Relaxed structures: Ti2W5

A uniaxial stress strained Ti2W5 along [100]. Positive strain is tensile. The atoms and the rest of the lattice relaxed, so that the only stress is the imposed one.

Ti2W5 (Fmmm), relaxed in BLYP (SIESTA):
{"group": "Fmmm", "cell": {"a": 3.219, "b": 4.59, "c": 31.762}, "sites": [["Ti", "8i", 0, 0, 0.1427], ["W", "4a", 0, 0, 0], ["W", "8i", 0, 0, 0.2853], ["W", "8i", 0, 0, 0.429]]}

Ti2W5 (Fmmm), -1% uniaxial strain along [100], relaxed in PBEsol (VASP):
{"group": "Fmmm", "cell": {"a": 3.115, "b": 4.497, "c": 31.212}, "sites": [["Ti", "8i", 0, 0, 0.1427], ["W", "4a", 0, 0, 0], ["W", "8i", 0, 0, 0.2854], ["W", "8i", 0, 0, 0.4289]]}

Ti2W5 (Fmmm), -1% uniaxial strain along [100], relaxed in BLYP (SIESTA):
{"group": "Fmmm", "cell": {"a": 3.187, "b": 4.603, "c": 31.877}, "sites": [["Ti", "8i", 0, 0, 0.1427], ["W", "4a", 0, 0, 0], ["W", "8i", 0, 0, 0.2853], ["W", "8i", 0, 0, 0.429]]}

Ti2W5 (Fmmm), +1% uniaxial strain along [100], relaxed in PBEsol (VASP):
{"group": "Fmmm", "cell": {"a": 3.178, "b": 4.474, "c": 31.009}, "sites": [["Ti", "8i", 0, 0, 0.1428], ["W", "4a", 0, 0, 0], ["W", "8i", 0, 0, 0.2854], ["W", "8i", 0, 0, 0.4289]]}

Ti2W5 (Fmmm), +1% uniaxial strain along [100], relaxed in BLYP (SIESTA):
{"group": "Fmmm", "cell": {"a": 3.251, "b": 4.578, "c": 31.657}, "sites": [["Ti", "8i", 0, 0, 0.1428], ["W", "4a", 0, 0, 0], ["W", "8i", 0, 0, 0.2853], ["W", "8i", 0, 0, 0.4289]]}

Ti2W5 (Fmmm), +2% uniaxial strain along [100], relaxed in PBEsol (VASP):
{"group": "Fmmm", "cell": {"a": 3.209, "b": 4.463, "c": 30.906}, "sites": [["Ti", "8i", 0, 0, 0.1428], ["W", "4a", 0, 0, 0], ["W", "8i", 0, 0, 0.2854], ["W", "8i", 0, 0, 0.4289]]}

Ti2W5 (Fmmm), +2% uniaxial strain along [100], relaxed in BLYP (SIESTA):
{"group": "Fmmm", "cell": {"a": 3.283, "b": 4.564, "c": 31.563}, "sites": [["Ti", "8i", 0, 0, 0.1428], ["W", "4a", 0, 0, 0], ["W", "8i", 0, 0, 0.2854], ["W", "8i", 0, 0, 0.4289]]}

Ti2W5 (Fmmm), +2% uniaxial strain along [100], other dimensions held, relaxed in PBEsol (VASP):
{"group": "Fmmm", "cell": {"a": 3.209, "b": 4.485, "c": 31.112}, "sites": [["Ti", "8i", 0, 0, 0.1428], ["W", "4a", 0, 0, 0], ["W", "8i", 0, 0, 0.2853], ["W", "8i", 0, 0, 0.429]]}

Ti2W5 (Fmmm), +2% uniaxial strain along [100], other dimensions held, relaxed in BLYP (SIESTA):
{"group": "Fmmm", "cell": {"a": 3.283, "b": 4.59, "c": 31.761}, "sites": [["Ti", "8i", 0, 0, 0.1428], ["W", "4a", 0, 0, 0], ["W", "8i", 0, 0, 0.2853], ["W", "8i", 0, 0, 0.4291]]}
